Crystal record: V2CoNi3 (C2)

V2CoNi3 was modelled from VNi2 (Immm) by replacing 25% of the Ni by Co in an ordered pattern.

VASP relaxed the cell in r2SCAN, with PBE PAW potentials (V_sv, Co, Ni), a 500 eV cutoff, Gaussian smearing of 0.1 eV. A copy was also relaxed with PBEsol (VASP) and the machine-learned potential MACE-MPA-0.

Computing times, on virtual CPUs of a shared AMD EPYC server
Method | k-points | One run
r2SCAN (VASP) | 10×9×10 | 3.2 min on 8 CPUs
PBEsol (VASP) | 10×9×10 | 2.9 min on 2 CPUs
MACE-MPA-0 | n/a | under 1 s on 1 CPU
One run is the wall time to compute the 6-atom cell from scratch, at fixed geometry with those k-points, plus any analysis of its bands, orbitals and charges, which differs between methods.

The properties listed below are for a state with no moment on Co or Ni. The density of states is a broadened average over interpolated bands, and can be 20% or more from the value at the Fermi level itself.

The crystal is monoclinic (C2). Its primitive cell in extended XYZ format, in Å:
6
Lattice="2.5319 3.4587 0 2.531 -3.458 0 -1.266 -1.7293 -3.8007" pbc="T T T"
V 0 0 -0.026
V 1.266 -1.729 -3.798
Co 1.266 -1.729 -1.246
Ni 1.266 1.729 -1.289
Ni 0 0 -2.534
Ni 2.531 0 -2.509

Property | Method and value
Formation energy (eV/atom) | r2SCAN gives −0.142, PBEsol gives −0.218, MACE-MPA-0 gives −0.175
Volume per atom (Å³) | r2SCAN gives 11.09, PBEsol gives 10.94, MACE-MPA-0 gives 11.49
Bulk modulus (GPa) | MACE-MPA-0 gives 209
Density of states within 0.4 eV of E_F (states/eV per atom) | r2SCAN gives 0.99, PBEsol gives 1.08

It has no band gap in r2SCAN, and the states at the Fermi level are mainly Ni d, V d and Co d.

At 0 K, MACE-MPA-0 finds no imaginary vibration in a supercell of 48 atoms. Its r2SCAN energy of mixing from VNi2 and VCo2 in the Immm structure is +34 meV/atom.